Trigonal C5Ge3Si2 from first principles

This crystal was derived from Sn5Ge3Si2 (R3m; itself made from Ge by substitution) by replacing Sn by C.

Method
The geometry is from r2SCAN (our DFT code, 500 eV cutoff) under symmetry constraints. Values from PBEsol (our DFT code) and the machine-learned potential SevenNet-0 follow a separate relaxation.

Computing times, on virtual CPUs of a shared AMD EPYC server
Method | k-points | One run
r2SCAN (our DFT code) | 10×10×10 | 2.2 min on 1 CPU
r2SCAN (VASP) | 10×10×10 | not given
PBEsol (our DFT code) | 10×10×10 | 58 s on 1 CPU
HSE06 (our DFT code) | 10×10×10 | 56 s on 12 CPUs
SevenNet-0 | n/a | under 1 s on 1 CPU
One run is the wall time to compute the 10-atom cell from scratch, at fixed geometry with those k-points, plus any analysis of its bands, orbitals and charges, which differs between methods.

An atom moved by 2.2 Å as the cell relaxed, so its bonds may not be those that it was built with. The cell's proportions changed by 53% as it relaxed. A machine-learned potential finds that this structure, once disturbed, distorts and gains at least 45 meV per atom. The formation energy's elemental references include diamond-cubic C. The density of states is a broadened average over interpolated bands, and can be 20% or more from the value at the Fermi level itself.

Structure
The crystal is trigonal (R3m). Its primitive cell in fractional coordinates:
a, b, c = 2.749, 2.749, 17.68 Å; α, β, γ = 90°, 94.46°, 120°
Si 0.3881 0.194 0.5821
Si 0.8748 0.4374 0.3123
Ge 0.016 0.008 0.0241
Ge 0.224 0.612 0.836
Ge 0.1167 0.0584 0.1751
C 0.1444 0.5722 0.7166
C 0.46 0.23 0.69
C 0.6928 0.8464 0.5392
C 0.6345 0.8173 0.4518
C 0.9486 0.4743 0.4229

Properties
Property | Method and value
Formation energy (eV/atom) | r2SCAN gives 0.561, PBEsol gives 0.468, SevenNet-0 gives 0.527
Volume per atom (Å³) | r2SCAN gives 11.52, PBEsol gives 11.24, SevenNet-0 gives 11.68
Density of states at E_F (states/eV per atom) | r2SCAN gives 0.16, PBEsol gives 0.17

It has no band gap in r2SCAN. It has none in HSE06 either.

Stability
At 0 K, SevenNet-0 finds a vibration that is very soft or unstable. In r2SCAN it is unstable against its elements.